Relaxed structures: MnFeCo6

The Mn and Fe atoms of MnFeCo6 were arranged in different patterns on the sites that they share. All patterns used one cell of 16 atoms with 4 of these sites, and the atoms and the lattice relaxed.

MnFeCo6 (Cmmm), spin-polarized, relaxed in r2SCAN (doubtful):
{"group": "Cmmm", "cell": {"a": 5.09, "b": 14.147, "c": 2.521}, "sites": [["Co", "4i", 0, 0.2512, 0], ["Co", "8q", 0.2461, 0.132, 0.5], ["Fe", "2a", 0, 0, 0], ["Mn", "2b", 0, 0.5, 0]]}

MnFeCo6 (I4/mmm), spin-polarized, relaxed in PBEsol (doubtful):
{"group": "I4/mmm", "cell": {"a": 3.489, "c": 13.691}, "sites": [["Co", "4e", 0, 0, 0.2496], ["Co", "8g", 0, 0.5, 0.1255], ["Fe", "2a", 0, 0, 0], ["Mn", "2b", 0, 0, 0.5]]}

MnFeCo6 (Pmmm), spin-polarized, relaxed in PBEsol (doubtful):
{"group": "Pmmm", "cell": {"a": 2.447, "b": 4.909, "c": 6.895}, "sites": [["Co", "1c", 0, 0, 0.5], ["Co", "1g", 0, 0.5, 0.5], ["Co", "4v", 0.5, 0.2494, 0.2501], ["Fe", "1e", 0, 0.5, 0], ["Mn", "1a", 0, 0, 0]]}

MnFeCo6 (Pmmm), spin-polarized, relaxed in r2SCAN (doubtful):
{"group": "Pmmm", "cell": {"a": 2.535, "b": 5.117, "c": 6.996}, "sites": [["Co", "1c", 0, 0, 0.5], ["Co", "1g", 0, 0.5, 0.5], ["Co", "4v", 0.5, 0.2526, 0.2634], ["Fe", "1e", 0, 0.5, 0], ["Mn", "1a", 0, 0, 0]]}
